Relaxed structures: PbSiF6

Biaxial strain was applied to PbSiF6 in the (10-10) plane. Positive strain is tensile. Indices refer to the conventional cell of the ordered crystal (R-3). The atoms and the rest of the lattice relaxed, so that the only stress is the imposed one.

PbSiF6 (R-3), -1% biaxial strain in the (10-10) plane, relaxed in LDA (Quantum ESPRESSO):
{"group": "P-1", "cell": {"a": 4.941, "b": 4.982, "c": 5.388, "alpha": 63.82, "beta": 63.0, "gamma": 61.27}, "sites": [["F", "2i", 0.1252, 0.4955, 0.7109], ["F", "2i", 0.339, 0.8647, 0.2892], ["F", "2i", 0.4959, 0.6704, 0.7106], ["Pb", "1a", 0, 0, 0], ["Si", "1h", 0.5, 0.5, 0.5]]}

PbSiF6 (R-3), -0.5% biaxial strain in the (10-10) plane, relaxed in LDA (Quantum ESPRESSO):
{"group": "P-1", "cell": {"a": 4.966, "b": 4.987, "c": 5.429, "alpha": 63.3, "beta": 62.91, "gamma": 60.55}, "sites": [["F", "2i", 0.1272, 0.4941, 0.7101], ["F", "2i", 0.3346, 0.8681, 0.2902], ["F", "2i", 0.4941, 0.6695, 0.71], ["Pb", "1a", 0, 0, 0], ["Si", "1h", 0.5, 0.5, 0.5]]}

PbSiF6 (R-3), +0.5% biaxial strain in the (10-10) plane, relaxed in LDA (Quantum ESPRESSO):
{"group": "P-1", "cell": {"a": 4.965, "b": 4.992, "c": 5.462, "alpha": 63.38, "beta": 63.43, "gamma": 60.5}, "sites": [["F", "2i", 0.1318, 0.6694, 0.7084], ["F", "2i", 0.3273, 0.5086, 0.2915], ["F", "2i", 0.4902, 0.132, 0.708], ["Pb", "1a", 0, 0, 0], ["Si", "1h", 0.5, 0.5, 0.5]]}

PbSiF6 (R-3), +1% biaxial strain in the (10-10) plane, relaxed in LDA (Quantum ESPRESSO):
{"group": "P-1", "cell": {"a": 4.934, "b": 5.003, "c": 5.45, "alpha": 63.96, "beta": 64.11, "gamma": 60.97}, "sites": [["F", "2i", 0.1341, 0.6711, 0.7068], ["F", "2i", 0.3231, 0.5091, 0.2922], ["F", "2i", 0.4872, 0.1361, 0.7078], ["Pb", "1a", 0, 0, 0], ["Si", "1h", 0.5, 0.5, 0.5]]}

PbSiF6 (R-3), +1% biaxial strain in the (10-10) plane, other dimensions held, relaxed in LDA (Quantum ESPRESSO):
{"group": "P-1", "cell": {"a": 5.004, "b": 5.004, "c": 5.508, "alpha": 63.13, "beta": 63.13, "gamma": 60.49}, "sites": [["F", "2i", 0.1327, 0.4867, 0.7057], ["F", "2i", 0.3308, 0.8645, 0.2903], ["F", "2i", 0.485, 0.6751, 0.7069], ["Pb", "1a", 0, 0, 0], ["Si", "1h", 0.5, 0.5, 0.5]]}
